Relaxed structures: YVO4

In YVO4, every V atom was replaced by P, As or Ta. Each began in the structure of YVO4, and the atoms and the lattice relaxed within its symmetry.

YVO4 (I41/amd), relaxed in PBE (Quantum ESPRESSO):
{"group": "I4_1/amd", "origin": 2, "cell": {"a": 7.192, "c": 6.314}, "sites": [["O", "16h", 0, 0.0659, 0.701], ["V", "4a", 0, 0.25, 0.875], ["Y", "4b", 0, 0.25, 0.375]]}

YPO4 (I41/amd), relaxed in PBEsol (VASP):
{"group": "I4_1/amd", "origin": 2, "cell": {"a": 6.883, "c": 6.006}, "sites": [["O", "16h", 0, 0.0743, 0.7139], ["P", "4a", 0, 0.25, 0.875], ["Y", "4b", 0, 0.25, 0.375]]}

YAsO4 (I41/amd), relaxed in PBEsol (VASP):
{"group": "I4_1/amd", "origin": 2, "cell": {"a": 7.064, "c": 6.298}, "sites": [["As", "4a", 0, 0.25, 0.875], ["O", "16h", 0, 0.0675, 0.6969], ["Y", "4b", 0, 0.25, 0.375]]}

YTaO4 (I41/amd), relaxed in PBE (Quantum ESPRESSO):
{"group": "I4_1/amd", "origin": 2, "cell": {"a": 7.308, "c": 6.719}, "sites": [["O", "16h", 0, 0.0566, 0.6947], ["Ta", "4a", 0, 0.25, 0.875], ["Y", "4b", 0, 0.25, 0.375]]}

YPO4 (I41/amd), held on the lattice of YVO4, relaxed in PBEsol (VASP):
{"group": "I4_1/amd", "origin": 2, "cell": {"a": 7.108, "c": 6.246}, "sites": [["O", "16h", 0, 0.0794, 0.7153], ["P", "4a", 0, 0.25, 0.875], ["Y", "4b", 0, 0.25, 0.375]]}

YPO4 (I41/amd), held on the lattice of YVO4, relaxed in PBE (Quantum ESPRESSO):
{"group": "I4_1/amd", "origin": 2, "cell": {"a": 7.192, "c": 6.314}, "sites": [["O", "16h", 0, 0.0807, 0.716], ["P", "4a", 0, 0.25, 0.875], ["Y", "4b", 0, 0.25, 0.375]]}
